Computed properties of Al3GaN3P (Cm)

Al3GaN3P was modelled from Al4N3P (Pm; itself made from AlN by substitution) by replacing 25% of the Al by Ga in an ordered pattern, then rearranging the Ga and Al atoms into a pattern of space group Cm.

How was it computed?
We optimised the atoms and lattice with plane-wave r2SCAN in VASP, keeping the symmetry. We then ran the hybrid PBE0 (VASP) on the result. For comparison we relaxed it with PBEsol (VASP).

Computing times, on virtual CPUs of a shared Intel Xeon server
Method | k-points | One run
r2SCAN (VASP) | 5×5×5 | 6.7 min on 2 CPUs
PBEsol (VASP) | 5×5×5 | 3 min on 2 CPUs
mBJ (VASP) | 5×5×5 | 4.4 min on 2 CPUs
PBE0 (VASP) | 3×3×3 | 5 min on 16 CPUs
One run is the wall time to compute the 16-atom cell from scratch, at fixed geometry with those k-points, plus any analysis of its bands, orbitals and charges, which differs between methods.

The formation energy's elemental references include orthorhombic P.

Where are the atoms?
Monoclinic, Cm (No. 8), with a = 10.701 Å, b = 6.576 Å, c = 7.812 Å, β = 132.5°
N 4b (0.2788, 0.255, 0.178), 2a (0.6142, 0, 0.331), 2a (0.1017, 0, 0.322), 2a (0.0158, 0, 0.652), 2a (0.5207, 0, 0.661)
Al 4b (0.1129, 0.249, 0.204), 2a (0.9229, 0, 0.331), 2a (0.8285, 0, 0.626), 4b (0.1355, 0.250, 0.833)
Ga 2a (0.4270, 0, 0.334), 2a (0.3246, 0, 0.632)
P 4b (0.3550, 0.254, 0.841)

What does the calculation predict?
Property | Method and value
Band gap (eV) | r2SCAN gives 0.75, PBE0 gives 1.92, PBEsol gives 0.24
Formation energy (eV/atom) | r2SCAN gives −1.006, PBEsol gives −0.886
Volume per atom (Å³) | r2SCAN gives 12.67, PBEsol gives 12.68
Harmonic-mean electron mass (m_e) | r2SCAN gives 0.247

In r2SCAN the gap is direct in this ordered cell; the valence edge is mainly P p; the conduction edge is mainly N s, Al s and Ga s.

What is known of its stability?
At 0 K, the machine-learned potential PET-MAD-S 1.6 finds no imaginary vibration at the zone centre. In r2SCAN another ordering, of space group P1, lies 14 meV/atom lower.